Relaxed structures: BaAuZn2Ga

In BaAuZn2Ga, every Ba atom was replaced by Sr or La. Each began in the structure of BaAuZn2Ga, and the atoms and the lattice relaxed within its symmetry.

BaAuZn2Ga (I4mm), relaxed in r2SCAN+rVV10+SOC:
{"group": "I4mm", "cell": {"a": 4.558, "c": 10.44}, "sites": [["Au", "2a", 0, 0, 0.6239], ["Ba", "2a", 0, 0, 0.9996], ["Ga", "2a", 0, 0, 0.3711], ["Zn", "4b", 0, 0.5, 0.2547]]}

SrAuZn2Ga (I4mm), relaxed in r2SCAN+rVV10+SOC:
{"group": "I4mm", "cell": {"a": 4.382, "c": 10.568}, "sites": [["Au", "2a", 0, 0, 0.6182], ["Ga", "2a", 0, 0, 0.3761], ["Sr", "2a", 0, 0, 0.0012], ["Zn", "4b", 0, 0.5, 0.2543]]}

LaAuZn2Ga (I4mm), relaxed in PBEsol:
{"group": "I4mm", "cell": {"a": 4.291, "c": 10.674}, "sites": [["Au", "2a", 0, 0, 0.6177], ["Ga", "2a", 0, 0, 0.3818], ["La", "2a", 0, 0, 0.9943], ["Zn", "4b", 0, 0.5, 0.2551]]}

LaAuZn2Ga (I4mm), relaxed in r2SCAN+rVV10+SOC:
{"group": "I4mm", "cell": {"a": 4.31, "c": 10.67}, "sites": [["Au", "2a", 0, 0, 0.6182], ["Ga", "2a", 0, 0, 0.3812], ["La", "2a", 0, 0, 0.9952], ["Zn", "4b", 0, 0.5, 0.2547]]}
